Relaxed structures: LaZnAl

Films of LaZnAl with (110) faces were cut to different thicknesses. Each has the bulk's composition, and bare surfaces. Indices refer to the conventional cell of the ordered crystal (C2/m). The in-plane lattice was held at the bulk's, and all atoms relaxed.

The (110) surface of LaZnAl (C2/m), 3.9 Å film, relaxed in r2SCAN:
6
Lattice="5.8511 -0.0039 0 -0.9668 5.9193 0 0 0 16.4376" pbc="T T F"
Al 3.651 3.616 6.975
La 0.759 5.126 6.99
Zn 5.385 1.857 7.867
Zn 3.49 5.588 8.57
La 2.265 2.323 9.447
Al 5.224 3.829 9.463

The (110) surface of LaZnAl (C2/m), 3.9 Å film, relaxed in PBEsol:
6
Lattice="5.7753 0.0011 0 -0.9493 5.8482 0 0 0 16.4376" pbc="T T F"
Al 3.604 3.577 6.946
La 0.734 5.079 7.038
Zn 5.352 1.837 7.822
Zn 3.414 5.527 8.616
La 2.257 2.284 9.4
Al -0.613 3.786 9.492

The (110) surface of LaZnAl (C2/m), 7.9 Å film, relaxed in r2SCAN:
12
Lattice="5.8511 -0.0039 0 -0.9668 5.9193 0 0 0 20.379" pbc="T T F"
Al 4.007 3.603 6.963
La 0.769 5.33 7.265
Zn 5.45 1.841 7.97
Zn 3.544 5.455 8.587
La 2.369 2.284 9.264
Al -0.537 3.808 9.84
Al 1.7 5.175 10.539
La 5.613 0.776 11.115
Zn 3.47 3.524 11.792
Zn 2.531 1.219 12.409
La 0.394 3.653 13.114
Al 3.007 5.376 13.416

The (110) surface of LaZnAl (C2/m), 7.9 Å film, relaxed in PBEsol:
12
Lattice="5.7753 0.0011 0 -0.9493 5.8482 0 0 0 20.379" pbc="T T F"
Al 3.72 3.532 6.953
La 0.652 5.194 7.301
Zn 5.351 1.913 7.941
Zn 3.474 5.442 8.568
La 2.304 2.181 9.325
Al -0.589 3.802 9.867
Al 1.745 5.075 10.512
La 5.577 0.849 11.054
Zn 3.457 3.436 11.811
Zn 2.53 1.117 12.438
La 0.504 3.683 13.078
Al 3.211 5.346 13.426

The (110) surface of LaZnAl (C2/m), 11.8 Å film, relaxed in r2SCAN:
18
Lattice="5.8511 -0.0039 0 -0.9668 5.9193 0 0 0 24.3204" pbc="T T F"
Al 3.922 3.559 6.978
La 0.715 5.278 7.213
Zn 5.469 1.867 7.969
Zn 3.548 5.49 8.511
La 2.39 2.253 9.348
Al -0.561 3.79 9.787
Al 1.698 5.138 10.39
La 5.499 0.75 11.214
Zn 3.524 3.594 11.873
Zn 2.597 0.999 12.448
La 0.622 3.843 13.106
Al 3.456 5.375 13.931
Al 0.831 0.807 14.533
La 3.731 2.34 14.972
Zn 1.606 5.023 15.809
Zn 0.652 2.727 16.352
La 4.439 5.235 17.108
Al 2.199 1.035 17.343

The (110) surface of LaZnAl (C2/m), 11.8 Å film, relaxed in PBEsol:
18
Lattice="5.7753 0.0011 0 -0.9493 5.8482 0 0 0 24.3204" pbc="T T F"
Al 3.765 3.533 7.005
La 0.666 5.207 7.29
Zn 5.391 1.896 7.974
Zn 3.491 5.475 8.552
La 2.336 2.203 9.387
Al -0.589 3.764 9.829
Al 1.694 5.077 10.426
La 5.446 0.782 11.224
Zn 3.473 3.538 11.882
Zn 2.572 1.006 12.438
La 0.599 3.762 13.096
Al 3.403 5.315 13.895
Al 0.859 0.779 14.491
La 3.709 2.341 14.933
Zn 1.605 4.917 15.769
Zn 0.655 2.648 16.346
La 4.431 5.186 17.031
Al 2.28 1.011 17.316

The (110) surface of LaZnAl (C2/m), 15.8 Å film, relaxed in r2SCAN:
24
Lattice="5.8511 -0.0039 0 -0.9668 5.9193 0 0 0 28.2619" pbc="T T F"
Al 3.901 3.544 6.916
La 0.698 5.246 7.167
Zn 5.453 1.863 7.938
Zn 3.536 5.475 8.473
La 2.399 2.266 9.295
Al -0.564 3.783 9.764
Al 1.681 5.134 10.374
La 5.456 0.732 11.179
Zn 3.536 3.554 11.859
Zn 2.581 1.024 12.396
La 0.669 3.889 13.16
Al 3.473 5.325 13.886
Al 0.787 0.802 14.376
La 3.591 2.238 15.102
Zn 1.68 5.103 15.866
Zn 0.724 2.573 16.403
La 4.656 5.391 17.083
Al 2.58 0.993 17.888
Al 4.824 2.344 18.498
La 1.862 3.861 18.967
Zn 0.724 0.652 19.789
Zn 4.659 4.26 20.324
La 3.562 0.881 21.094
Al 0.359 2.583 21.346

The (110) surface of LaZnAl (C2/m), 15.8 Å film, relaxed in PBEsol:
24
Lattice="5.7753 0.0011 0 -0.9493 5.8482 0 0 0 28.2619" pbc="T T F"
Al 3.771 3.491 6.956
La 0.663 5.156 7.268
Zn 5.391 1.865 7.98
Zn 3.49 5.43 8.533
La 2.369 2.215 9.357
Al -0.565 3.735 9.84
Al 1.683 5.069 10.43
La 5.405 0.738 11.212
Zn 3.496 3.495 11.896
Zn 2.557 1.025 12.416
La 0.654 3.812 13.174
Al 3.415 5.272 13.881
Al 0.795 0.786 14.381
La 3.556 2.246 15.088
Zn 1.654 5.033 15.846
Zn 0.715 2.563 16.366
La 4.581 5.321 17.05
Al 2.527 0.989 17.831
Al 4.776 2.323 18.422
La 1.842 3.843 18.905
Zn 0.72 0.628 19.729
Zn 4.595 4.195 20.282
La 3.547 0.902 20.994
Al 0.439 2.567 21.306
